La6PdNi12Ag4 (Im-3m)

The starting structure is that of La6Pd13Zn4 (Im-3m), with the Pd on one of its sites replaced by Ni, and Zn replaced by Ag.

Method
VASP relaxed the atoms and the lattice in PBE, with PBE PAW potentials (Ni_pv, Pd, Ag, La), a 520 eV cutoff, Gaussian smearing of 0.1 eV and 4×4×4 k-points along the computed cell's own vectors. The spins are collinear and spin–orbit coupling is left out, so no moment has an orbital part. An atom's moment is the part within a sphere round it, so the atoms' moments needn't add up to the cell's.

Computing times, on virtual CPUs of a shared server
Method | k-points | Work | Runs | Total CPU time
PBE (VASP) | 4×4×4 | 1 cell of 23 atoms, relaxed | 4 | 9.4 h
A total includes any relaxation, mostly from another method's geometry, and further runs for band edges, spin states, other properties or references, whose cells and meshes can differ.

A machine-learned potential finds that the relaxed structure, once disturbed, distorts and gains about 13 meV per atom or more. The PBE formation energy is against the pure elements, each relaxed by the same method, and has no fitted corrections. In a test on known compounds, such values lay typically 0.05 eV per atom from measured enthalpies, and over 0.18 in one case of ten. It doesn't show whether the crystal is stable against other compounds.

Structure
The crystal is cubic, Im-3m (No. 229), with a = 9.389 Å. These and the sites are of the conventional cell, and the computed one has 23 atoms.

Element | Site | Position | Spin moment in PBE (μB)
Ni | 24h | 0, 0.3440, 0.3440 | 0.00
Pd | 2a | 0, 0, 0 | 0.00
Ag | 8c | 1/4, 1/4, 1/4 | 0.00
La | 12e | 0, 0, 0.3080 | 0.00

Results
Property | Method and value
Net spin moment of the 23-atom cell | PBE gives 0.00 μB
Formation energy | PBE gives −0.271 eV/atom
Volume | PBE gives 18.00 Å³ per atom

In PBE the state given has no atom with a moment of 0.1 μB or more, and no gap or one of under 0.1 eV. Its spins started with sizes of 1.5 μB on Ni. The crystal was first relaxed from a start with parallel spins, and two other patterns of signs were then tried at that geometry. Both ended with much the same moments as the first. An order that wasn't tried may lie lower. The relaxation kept the symmetry of the atoms and their starting spins. Any distortions of under 0.02 Å were then averaged out.